Relaxed structures: InGa3Al2N6

One point defect at a time was put into InGa3Al2N6: In-on-Ga antisite (site 2 of 2); Ga interstitial; H interstitial. The perfect cell has 24 atoms. Its lattice was held, and the atoms relaxed.

InGa3Al2N6 (C222), relaxed in r2SCAN+D3(BJ)-ATM:
{"group": "C222", "cell": {"a": 4.529, "b": 13.576, "c": 4.526}, "sites": [["Al", "4h", 0, 0.329, 0.5], ["Ga", "2d", 0, 0, 0.5], ["Ga", "4g", 0, 0.17, 0], ["In", "2b", 0, 0.5, 0], ["N", "4k", 0.25, 0.25, 0.7434], ["N", "8l", 0.2403, 0.092, 0.272]]}

A neutral In-on-Ga antisite (site 2 of 2) in InGa3Al2N6 (C222), 24-atom cell, relaxed in r2SCAN:
24
Lattice="4.5386 0 4.536 -4.5386 0 4.536 2.2693 -6.8031 0" pbc="T T T"
In 0 0 0.003
N 1.103 -5.436 1.108
N 1.167 -1.367 1.108
In 4.533 -6.801 2.268
Ga 2.269 -4.456 2.296
Ga 0.001 -2.347 2.296
In -2.264 -0.002 2.268
N -1.108 -5.454 3.42
N 3.378 -1.349 3.42
N 3.36 -5.548 3.506
N 1.135 -3.402 3.465
N -1.091 -1.255 3.506
Al 0.026 -4.478 4.533
Al 4.511 -4.433 4.539
Al -2.242 -2.37 4.539
Al 2.243 -2.325 4.533
Ga 0 0 4.536
N 1.181 -5.564 5.572
N -1.112 -3.441 5.63
N 3.381 -3.362 5.63
N 1.088 -1.239 5.572
Ga 2.269 -4.464 6.775
Ga 0 -2.339 6.775
N 1.135 -3.402 7.957

A neutral In-on-Ga antisite (site 2 of 2) in InGa3Al2N6 (C222), 24-atom cell, relaxed in PBEsol:
24
Lattice="4.5435 0 4.5343 -4.5435 0 4.5343 2.2718 -6.8005 0" pbc="T T T"
In 0 0 0.004
N 1.106 -5.438 1.109
N 1.166 -1.363 1.109
In 4.538 -6.798 2.267
Ga 2.272 -4.456 2.296
Ga 0 -2.344 2.296
In -2.266 -0.003 2.267
N -1.112 -5.456 3.417
N 3.384 -1.345 3.417
N 3.363 -5.548 3.503
N 1.136 -3.4 3.461
N -1.091 -1.252 3.503
Al 0.026 -4.479 4.533
Al 4.517 -4.433 4.536
Al -2.245 -2.367 4.536
Al 2.246 -2.322 4.533
Ga 0 0 4.534
N 1.184 -5.565 5.571
N -1.114 -3.44 5.631
N 3.386 -3.361 5.631
N 1.088 -1.235 5.571
Ga 2.271 -4.465 6.772
Ga 0.001 -2.336 6.772
N 1.136 -3.4 7.951

A neutral In-on-Ga antisite (site 2 of 2) in InGa3Al2N6 (C222), 24-atom cell, relaxed in r2SCAN+D3(BJ)-ATM:
24
Lattice="4.5291 0 4.5261 -4.5291 0 4.5261 2.2645 -6.788 0" pbc="T T T"
In 0 0 0.004
N 1.1 -5.423 1.106
N 1.164 -1.365 1.106
In 4.524 -6.786 2.263
Ga 2.264 -4.446 2.291
Ga 0 -2.342 2.291
In -2.259 -0.002 2.263
N -1.106 -5.441 3.413
N 3.371 -1.347 3.413
N 3.353 -5.535 3.499
N 1.132 -3.394 3.458
N -1.089 -1.253 3.499
Al 0.027 -4.468 4.523
Al 4.502 -4.423 4.528
Al -2.237 -2.365 4.528
Al 2.238 -2.32 4.523
Ga 0 0 4.526
N 1.179 -5.552 5.559
N -1.11 -3.434 5.618
N 3.374 -3.354 5.618
N 1.086 -1.236 5.559
Ga 2.264 -4.454 6.76
Ga 0.001 -2.334 6.76
N 1.132 -3.394 7.939

A neutral Ga interstitial in InGa3Al2N6 (C222), 24-atom cell, relaxed in r2SCAN:
25
Lattice="4.5386 0 4.536 -4.5386 0 4.536 2.2693 -6.8031 0" pbc="T T T"
N 1.233 -1.605 1.08
N 0.922 -5.266 1.267
In 4.384 -6.801 2.156
Ga 2.228 -4.412 2.347
Ga -0.01 -2.425 2.291
N -1.073 -5.492 3.339
N -1.123 -1.356 3.429
N 3.233 -5.568 3.47
N 1.149 -3.349 3.5
N 3.015 -0.557 4.008
Al 0.088 -4.558 4.458
Al 4.343 -4.438 4.495
Al -2.143 -2.565 4.475
Al 2.157 -2.17 4.523
Ga -0.062 -0.1 4.461
N 1.164 -5.665 5.499
N 3.321 -3.273 5.536
N -1.078 -3.622 5.582
N 0.925 -1.313 5.555
Ga 2.338 -4.567 6.568
Ga 0.081 -2.607 6.692
In 2.226 -0.133 6.715
N 1.273 -3.829 7.979
Ga 0.158 -1.387 8.574
Ga 1.931 -5.831 8.902

A neutral Ga interstitial in InGa3Al2N6 (C222), 24-atom cell, relaxed in PBEsol:
25
Lattice="4.5435 0 4.5343 -4.5435 0 4.5343 2.2718 -6.8005 0" pbc="T T T"
N 1.238 -1.597 1.077
N 0.913 -5.259 1.278
In 4.39 -6.793 2.152
Ga -0.01 -2.419 2.288
Ga 2.228 -4.41 2.352
N -1.075 -5.507 3.337
N -1.127 -1.353 3.427
N 3.235 -5.572 3.467
N 1.147 -3.344 3.498
N 3.022 -0.543 4.005
Al 0.088 -4.562 4.455
Al 4.342 -4.436 4.492
Al -2.144 -2.57 4.472
Al 2.161 -2.162 4.516
Ga -0.062 -0.102 4.457
N 1.169 -5.667 5.497
N 3.324 -3.263 5.535
N -1.082 -3.629 5.586
N 0.925 -1.31 5.558
Ga 2.346 -4.572 6.561
Ga 0.084 -2.615 6.686
In 2.234 -0.136 6.707
N 1.276 -3.833 7.975
Ga 0.16 -1.387 8.57
Ga 1.932 -5.815 8.908

A neutral Ga interstitial in InGa3Al2N6 (C222), 24-atom cell, relaxed in r2SCAN+D3(BJ)-ATM:
25
Lattice="4.5291 0 4.5261 -4.5291 0 4.5261 2.2645 -6.788 0" pbc="T T T"
N 1.233 -1.602 1.079
N 0.918 -5.251 1.266
In 4.376 -6.787 2.152
Ga 2.224 -4.4 2.343
Ga -0.01 -2.42 2.286
N -1.069 -5.48 3.33
N -1.122 -1.352 3.42
N 3.226 -5.557 3.462
N 1.147 -3.341 3.493
N 3.007 -0.552 4.005
Al 0.089 -4.549 4.448
Ga -0.063 -0.1 4.45
Al 4.333 -4.427 4.484
Al -2.138 -2.56 4.464
Al 2.153 -2.165 4.512
N 1.162 -5.654 5.487
N 3.314 -3.264 5.524
N 0.92 -1.312 5.543
N -1.076 -3.616 5.569
Ga 2.334 -4.558 6.552
Ga 0.077 -2.602 6.679
In 2.222 -0.134 6.696
N 1.271 -3.82 7.96
Ga 0.159 -1.382 8.557
Ga 1.929 -5.815 8.885

A neutral H interstitial in InGa3Al2N6 (C222), 24-atom cell, relaxed in r2SCAN:
25
Lattice="4.5386 0 4.536 -4.5386 0 4.536 2.2693 -6.8031 0" pbc="T T T"
Ga 2.3 -6.69 0.072
N 1.178 -5.497 1.111
N 1.092 -1.205 1.071
Ga 2.267 -4.471 2.341
Ga -0.001 -2.281 2.319
In -2.238 -0.001 2.31
H 2.559 -2.069 2.639
N 3.203 -1.571 3.276
N -1.13 -5.54 3.526
N 1.102 -3.4 3.491
N 3.363 -5.515 3.58
N -1.074 -1.237 3.563
Ga 2.28 -6.791 4.586
Al 0.01 -4.48 4.563
Al 4.553 -4.445 4.598
Al 2.222 -2.392 4.648
Al -2.253 -2.305 4.58
N 1.214 -5.515 5.603
N 1.111 -1.237 5.615
N -1.122 -3.432 5.657
N 3.416 -3.385 5.708
Ga 0.092 -2.385 6.784
In 0.017 -6.684 6.856
Ga 2.304 -4.495 6.869
N 1.166 -3.395 8.024

A neutral H interstitial in InGa3Al2N6 (C222), 24-atom cell, relaxed in PBEsol:
25
Lattice="4.5435 0 4.5343 -4.5435 0 4.5343 2.2718 -6.8005 0" pbc="T T T"
Ga 2.297 -6.707 0.071
N 1.181 -5.509 1.103
N 1.091 -1.211 1.07
Ga 2.269 -4.474 2.336
Ga 0 -2.28 2.32
In -2.24 -0.002 2.312
H 2.563 -2.052 2.644
N 3.221 -1.536 3.289
N -1.143 -5.549 3.525
N 1.111 -3.396 3.486
N 3.364 -5.517 3.576
N -1.073 -1.237 3.562
Ga 2.284 -6.791 4.584
Al 0.008 -4.48 4.559
Al 4.557 -4.448 4.594
Al -2.253 -2.307 4.58
Al 2.23 -2.386 4.653
N 1.217 -5.514 5.599
N 1.111 -1.232 5.616
N -1.123 -3.429 5.662
N 3.423 -3.388 5.71
In 0.001 -6.675 6.835
Ga 0.094 -2.378 6.785
Ga 2.304 -4.495 6.865
N 1.166 -3.395 8.019

A neutral H interstitial in InGa3Al2N6 (C222), 24-atom cell, relaxed in r2SCAN+D3(BJ)-ATM:
25
Lattice="4.5291 0 4.5261 -4.5291 0 4.5261 2.2645 -6.788 0" pbc="T T T"
Ga 2.29 -6.679 0.067
N 1.176 -5.486 1.108
N 1.089 -1.202 1.068
Ga 2.262 -4.462 2.336
Ga -0.001 -2.275 2.314
In -2.233 -0.001 2.305
H 2.553 -2.065 2.636
N 3.198 -1.566 3.272
N -1.128 -5.528 3.519
N 1.1 -3.392 3.483
N 3.355 -5.502 3.572
N -1.071 -1.235 3.556
Ga 2.276 -6.776 4.576
Al 0.009 -4.47 4.553
Al 4.544 -4.436 4.588
Al 2.218 -2.387 4.639
Al -2.249 -2.3 4.57
N 1.212 -5.502 5.59
N -1.12 -3.424 5.645
N 1.108 -1.234 5.603
N 3.409 -3.378 5.696
In 0.017 -6.669 6.841
Ga 0.092 -2.379 6.769
Ga 2.3 -4.486 6.854
N 1.163 -3.388 8.006
